Relaxed structures: NaLiCu2O4

Biaxial strain was applied to NaLiCu2O4 in the (010) plane. Positive strain is tensile. Indices refer to the conventional cell of the ordered crystal (P-1). The atoms and the rest of the lattice relaxed, so that the only stress is the imposed one.

NaLiCu2O4 (P-1), relaxed in PBE (VASP):
{"group": "P-1", "cell": {"a": 3.441, "b": 5.173, "c": 5.248, "alpha": 100.58, "beta": 96.38, "gamma": 103.27}, "sites": [["Cu", "1a", 0, 0, 0], ["Cu", "1e", 0.5, 0.5, 0], ["Li", "1g", 0, 0.5, 0.5], ["Na", "1f", 0.5, 0, 0.5], ["O", "2i", 0.1149, 0.226, 0.7667], ["O", "2i", 0.3347, 0.2989, 0.2457]]}

NaLiCu2O4 (P-1), +0.5% biaxial strain in the (010) plane, relaxed in PBE (VASP):
{"group": "P-1", "cell": {"a": 3.458, "b": 5.157, "c": 5.274, "alpha": 100.72, "beta": 96.38, "gamma": 103.23}, "sites": [["Cu", "1a", 0, 0, 0], ["Cu", "1e", 0.5, 0.5, 0], ["Li", "1g", 0, 0.5, 0.5], ["Na", "1f", 0.5, 0, 0.5], ["O", "2i", 0.1158, 0.2254, 0.7672], ["O", "2i", 0.3344, 0.2996, 0.245]]}

NaLiCu2O4 (P-1), +1% biaxial strain in the (010) plane, relaxed in PBE (VASP):
{"group": "P-1", "cell": {"a": 3.475, "b": 5.14, "c": 5.3, "alpha": 100.87, "beta": 96.38, "gamma": 103.2}, "sites": [["Cu", "1a", 0, 0, 0], ["Cu", "1e", 0.5, 0.5, 0], ["Li", "1g", 0, 0.5, 0.5], ["Na", "1f", 0.5, 0, 0.5], ["O", "2i", 0.1168, 0.2247, 0.7677], ["O", "2i", 0.3339, 0.3002, 0.2443]]}

NaLiCu2O4 (P-1), +1.5% biaxial strain in the (010) plane, relaxed in PBE (VASP):
{"group": "P-1", "cell": {"a": 3.492, "b": 5.124, "c": 5.326, "alpha": 101.02, "beta": 96.38, "gamma": 103.16}, "sites": [["Cu", "1a", 0, 0, 0], ["Cu", "1e", 0.5, 0.5, 0], ["Li", "1g", 0, 0.5, 0.5], ["Na", "1f", 0.5, 0, 0.5], ["O", "2i", 0.1179, 0.2239, 0.7682], ["O", "2i", 0.3335, 0.301, 0.2436]]}

NaLiCu2O4 (P-1), +1.5% biaxial strain in the (010) plane, other dimensions held, relaxed in PBE (VASP):
{"group": "P-1", "cell": {"a": 3.492, "b": 5.181, "c": 5.326, "alpha": 100.72, "beta": 96.38, "gamma": 103.45}, "sites": [["Cu", "1a", 0, 0, 0], ["Cu", "1e", 0.5, 0.5, 0], ["Li", "1g", 0, 0.5, 0.5], ["Na", "1f", 0.5, 0, 0.5], ["O", "2i", 0.1202, 0.2238, 0.7685], ["O", "2i", 0.3316, 0.3001, 0.2429]]}
